AuGaTe2 (P-6m2)

This crystal was built from AuGaSe2 (P-6m2; itself made from CuS by substitution) by replacing Se by Te.

Method
The geometry is from PBE+D3(BJ) (GPAW, 550 eV cutoff) under symmetry constraints.

Computing times, on virtual CPUs of a shared server
Method | k-points | One run
PBE+D3(BJ) (GPAW) | 9×9×2 | 1.9 min on 4 CPUs
r2SCAN (VASP) | 9×9×2 | not given
One run is the wall time to compute the 12-atom cell from scratch, at fixed geometry with those k-points, plus any analysis of its bands, orbitals and charges, which differs between methods.

A machine-learned potential finds that this structure, once disturbed, distorts and gains at least 181 meV per atom. The density of states is a broadened average over interpolated bands, and can be 20% or more from the value at the Fermi level itself.

Structure
data_AuGaTe2
_symmetry_space_group_name_H-M 'P-6m2'
_symmetry_Int_Tables_number 187
_cell_length_a 4.595
_cell_length_b 4.595
_cell_length_c 20.51
_cell_angle_alpha 90
_cell_angle_beta 90
_cell_angle_gamma 120
loop_
_atom_site_label
_atom_site_fract_x
_atom_site_fract_y
_atom_site_fract_z
Ga1 0.3333 0.6667 0.3626
Ga2 0.3333 0.6667 0
Te1 0.6667 0.3333 0.1594
Te2 0.6667 0.3333 0.3092
Te3 0.3333 0.6667 0.5
Te4 0 0 0
Au1 0 0 0.1424
Au2 0 0 0.5

Stability
In PBE+D3(BJ) it is unstable against its elements.

Properties
Method | Formation energy (eV/atom) | Volume per atom (Å³) | Density of states within 0.4 eV of E_F (states/eV per atom)
PBE+D3(BJ) | 0.104 | 31.25 | 0.48

It has no band gap in PBE+D3(BJ). Local-orbital LDA in the program SIESTA disagrees on the formation energy, giving 0.247 eV/atom.